Relaxed structures: CSi3

One point defect at a time was put into CSi3: Si vacancy (site 2 of 9); O interstitial. The perfect cell has 24 atoms. Its lattice was held, and the atoms relaxed.

A neutral Si vacancy (site 2 of 9) in CSi3 (Pm), 24-atom cell, relaxed in PBEsol:
23
Lattice="0 6.6299 0 -6.1142 -3.3149 -0.0411 0.0584 3.3149 8.6829" pbc="T T T"
Si -4.447 3.315 0.658
Si -4.374 0 0.765
C -0.876 1.656 0.926
C -0.876 4.973 0.926
C -5.42 -1.652 1.316
C -5.42 1.652 1.316
Si -1.862 0 1.537
Si -1.868 3.315 1.508
Si -5.088 1.578 3.21
Si -5.088 5.051 3.21
C -1.96 6.63 3.427
C -1.976 3.315 3.455
Si -2.837 1.646 4.029
Si -2.837 4.984 4.029
Si -0.251 6.63 4.235
Si -0.281 3.315 4.47
Si -2.982 1.348 6.428
Si -2.982 5.282 6.428
Si -0.098 6.63 6.559
Si -5.115 0 6.963
Si -4.036 3.315 7.112
Si -0.938 4.747 7.664
Si -0.938 8.512 7.664

A neutral O interstitial in CSi3 (Pm), 24-atom cell, relaxed in PBEsol:
25
Lattice="0 6.6299 0 -6.1142 -3.3149 -0.0411 0.0584 3.3149 8.6829" pbc="T T T"
Si -4.314 -0.049 0.825
Si -4.314 3.364 0.825
C -0.79 4.972 0.865
C -0.746 1.657 0.965
C -5.347 1.657 1.242
C -5.347 -1.657 1.403
Si -1.801 0.01 1.422
Si -1.801 3.305 1.422
Si -5.049 1.657 3.145
C -1.943 3.315 3.292
Si -5.078 4.972 3.272
C -1.943 6.63 3.292
Si -2.796 4.972 3.769
Si -2.788 1.657 3.859
Si -0.257 3.346 4.136
Si -0.257 6.599 4.136
O -2.543 4.972 5.37
Si -2.675 1.657 6.233
Si -0.109 3.402 6.42
Si -0.109 6.542 6.42
Si -3.086 4.972 6.924
Si -4.166 3.048 7.218
Si -4.166 6.897 7.218
Si -0.872 8.287 7.637
Si -1.019 4.972 7.802
